Relaxed structures: RuN4

In RuN4, every Ru atom was replaced by V or Ga. Each began in the structure of RuN4, and the atoms and the lattice relaxed within its symmetry.

RuN4 (P-1), relaxed in r2SCAN:
{"group": "P-1", "cell": {"a": 3.163, "b": 3.81, "c": 3.875, "alpha": 102.17, "beta": 93.97, "gamma": 110.7}, "sites": [["N", "2i", 0.372, 0.5002, 0.358], ["N", "2i", 0.4467, 0.8653, 0.3161], ["Ru", "1a", 0, 0, 0]]}

RuN4 (P-1), relaxed in PBEsol:
{"group": "P-1", "cell": {"a": 3.103, "b": 3.795, "c": 3.867, "alpha": 102.6, "beta": 93.74, "gamma": 110.32}, "sites": [["N", "2i", 0.3672, 0.4989, 0.3574], ["N", "2i", 0.4458, 0.8647, 0.3156], ["Ru", "1a", 0, 0, 0]]}

RuN4 (P-1), relaxed in r2SCAN+D3(BJ):
{"group": "P-1", "cell": {"a": 3.145, "b": 3.804, "c": 3.868, "alpha": 102.25, "beta": 93.82, "gamma": 110.67}, "sites": [["N", "2i", 0.3712, 0.5, 0.358], ["N", "2i", 0.4465, 0.8652, 0.3162], ["Ru", "1a", 0, 0, 0]]}

RuN4 (P-1), relaxed in HSE06:
{"group": "P-1", "cell": {"a": 3.171, "b": 3.787, "c": 3.855, "alpha": 101.82, "beta": 94.04, "gamma": 111.01}, "sites": [["N", "2i", 0.3821, 0.5032, 0.3588], ["N", "2i", 0.4506, 0.8695, 0.3194], ["Ru", "1a", 0, 0, 0]]}

VN4 (P-1), spin-polarized, not the ground state, relaxed in r2SCAN:
{"group": "P-1", "cell": {"a": 3.032, "b": 3.811, "c": 4.084, "alpha": 101.65, "beta": 94.15, "gamma": 110.67}, "sites": [["N", "2i", 0.3928, 0.5064, 0.3552], ["N", "2i", 0.4428, 0.8709, 0.3337], ["V", "1a", 0, 0, 0]]}

VN4 (P-1), spin-polarized, not the ground state, relaxed in PBEsol:
{"group": "P-1", "cell": {"a": 2.878, "b": 3.774, "c": 4.081, "alpha": 102.52, "beta": 94.23, "gamma": 110.17}, "sites": [["N", "2i", 0.3816, 0.5005, 0.3516], ["N", "2i", 0.4376, 0.8679, 0.3303], ["V", "1a", 0, 0, 0]]}

VN4 (P-1), spin-polarized, not the ground state, relaxed in r2SCAN+D3(BJ):
{"group": "P-1", "cell": {"a": 3.008, "b": 3.803, "c": 4.07, "alpha": 101.72, "beta": 93.98, "gamma": 110.72}, "sites": [["N", "2i", 0.392, 0.5059, 0.3546], ["N", "2i", 0.4428, 0.8709, 0.3332], ["V", "1a", 0, 0, 0]]}

VN4 (P-1), spin-polarized, not the ground state, relaxed in HSE06 (doubtful):
{"group": "P-1", "cell": {"a": 3.159, "b": 3.794, "c": 4.095, "alpha": 101.01, "beta": 94.05, "gamma": 110.71}, "sites": [["N", "2i", 0.4058, 0.5132, 0.3603], ["N", "2i", 0.4392, 0.8718, 0.3393], ["V", "1a", 0, 0, 0]]}

GaN4 (C2/m), unstable to distortion according to a learned potential, relaxed in PBEsol:
{"group": "C2/m", "cell": {"a": 7.535, "b": 3.078, "c": 5.076, "beta": 126.99}, "sites": [["Ga", "2a", 0, 0, 0], ["N", "4i", 0.0855, 0, 0.6636], ["N", "4i", 0.2144, 0.5, 0.237]]}

GaN4 (C2/m), unstable to distortion according to a learned potential, relaxed in r2SCAN+D3(BJ):
{"group": "C2/m", "cell": {"a": 7.509, "b": 3.062, "c": 5.087, "beta": 126.94}, "sites": [["Ga", "2a", 0, 0, 0], ["N", "4i", 0.0848, 0, 0.6639], ["N", "4i", 0.2145, 0.5, 0.2361]]}

GaN4 (C2/m), unstable to distortion according to a learned potential, relaxed in HSE06:
{"group": "C2/m", "cell": {"a": 7.531, "b": 3.08, "c": 5.148, "beta": 127.51}, "sites": [["Ga", "2a", 0, 0, 0], ["N", "4i", 0.0832, 0, 0.6593], ["N", "4i", 0.2146, 0.5, 0.2348]]}
